Crystal record: MgV2Cl6 (C2/m)

The starting structure is a calculated one from the Alexandria database (agm005758322).

How was it computed?
Structure relaxed by r2SCAN+D3(BJ) in a DFT program. Relaxed separately: the hybrid HSE06+D3(BJ) and rVV10.

Computing times, on virtual CPUs of a shared Intel Xeon server
Method | k-points | One run
r2SCAN+D3(BJ) | 7×7×3 | 2.4 min on 2 CPUs
rVV10 | 7×7×3 | 97 s on 2 CPUs
r2SCAN | 7×7×3 | 1.7 min on 2 CPUs
HISS | 4×4×2 | 2.4 min on 2 CPUs
HSE06+D3(BJ) | 4×4×2 | 2.5 min on 2 CPUs
PBEsol+DMFT (w2dynamics) | 10×10×4 | not given
One run is the wall time to compute the 9-atom cell from scratch, at fixed geometry with those k-points, plus any analysis of its bands, orbitals and charges, which differs between methods. Semilocal runs correct the energies, forces and stresses of HSE06+D3(BJ) for a coarse k-mesh, and a single run's time leaves them out. DMFT's k-points and times are for primitive cells, which can have fewer atoms, and one run covers its bands and all the iterations of its loop.

HSE06+D3(BJ): In tests on layered crystals, this functional made a layer's own lattice about 1% too small, and put the layers about 3% too close. The HSE06+D3(BJ) k-mesh is coarse, which can put its gap about 0.05 eV off. Bulk MgV2Cl6 was computed with parallel spins. At its relaxed geometry under rVV10, the lower of two antiparallel starts ends about 45 meV per magnetic atom lower, so the moment, gap and stability given are not the ground state's.

What does the calculation predict?
Band gap (eV): r2SCAN+D3(BJ) gives 2.38, HSE06+D3(BJ) gives 4.01, rVV10 gives 1.39
Formation energy (eV/atom): r2SCAN+D3(BJ) gives −1.887, HSE06+D3(BJ) gives −1.948, rVV10 gives −1.604
Spin moment per atom (μB): r2SCAN+D3(BJ) gives 0.67, HSE06+D3(BJ) gives 0.67, rVV10 gives 0.67
Volume per atom (Å³): r2SCAN+D3(BJ) gives 21.67, HSE06+D3(BJ) gives 21.07, rVV10 gives 21.85

In r2SCAN+D3(BJ) the valence edge is mainly V d; the conduction edge is mainly V d. The hybrid HISS in a DFT program disagrees on the band gap, giving 5.28 eV. Dynamical mean-field theory (PBEsol+DMFT in w2dynamics; U = 5.8 eV and J = 0.64 eV on V d; a static U of 4 eV on Cl p) describes the paramagnet at 600 K. Such results depend on U and J, and a gap is typically 0.6 eV off. The paramagnet is an insulator, whose states are 90% V d just below the gap and 87% just above. It has a gap of about 3.1 eV and unscreened d moments of up to 3.0 μB.

What is known of its stability?
At 0 K, r2SCAN+D3(BJ) finds no imaginary vibration at the zone centre.

Where are the atoms?
The crystal is monoclinic (C2/m). Its primitive cell in extended XYZ format, in Å:
9
Lattice="0 -3.6181 0 -6.5254 1.809 -0.4853 2.6979 0 -8.061" pbc="T T T"
Mg 0 0 0
Cl -4.221 -1.809 -6.083
Cl 0.393 0 -2.463
Cl -0.903 -1.809 -5.299
Cl -2.924 0 -3.247
Cl -1.673 -1.809 -0.392
Cl -2.155 0 -8.154
V -1.268 -1.809 -2.84
V -2.56 0 -5.707